Relaxed structures: MgPb

Biaxial strain was applied to MgPb in the (001) plane. Positive strain is tensile. The atoms and the rest of the lattice relaxed, so that the only stress is the imposed one.

MgPb (P4/mmm), relaxed in PBE (VASP):
{"group": "P4/mmm", "cell": {"a": 3.695, "c": 3.873}, "sites": [["Mg", "1d", 0.5, 0.5, 0.5], ["Pb", "1a", 0, 0, 0]]}

MgPb (P4/mmm), +1.2% biaxial strain in the (001) plane, relaxed in PBE (VASP):
{"group": "Cmmm", "cell": {"a": 5.288, "b": 5.289, "c": 3.838}, "sites": [["Mg", "2d", 0, 0, 0.5], ["Pb", "2b", 0, 0.5, 0]]}

MgPb (P4/mmm), +2.4% biaxial strain in the (001) plane, relaxed in PBE (VASP):
{"group": "Cmmm", "cell": {"a": 5.351, "b": 5.351, "c": 3.697}, "sites": [["Mg", "2d", 0, 0, 0.5], ["Pb", "2b", 0, 0.5, 0]]}

MgPb (P4/mmm), +3.6% biaxial strain in the (001) plane, relaxed in PBE (VASP):
{"group": "Cmmm", "cell": {"a": 5.413, "b": 5.414, "c": 3.662}, "sites": [["Mg", "2d", 0, 0, 0.5], ["Pb", "2b", 0, 0.5, 0]]}

MgPb (P4/mmm), +3.6% biaxial strain in the (001) plane, other dimensions held, relaxed in PBE (VASP):
{"group": "Cmmm", "cell": {"a": 5.413, "b": 5.414, "c": 3.872}, "sites": [["Mg", "2d", 0, 0, 0.5], ["Pb", "2b", 0, 0.5, 0]]}
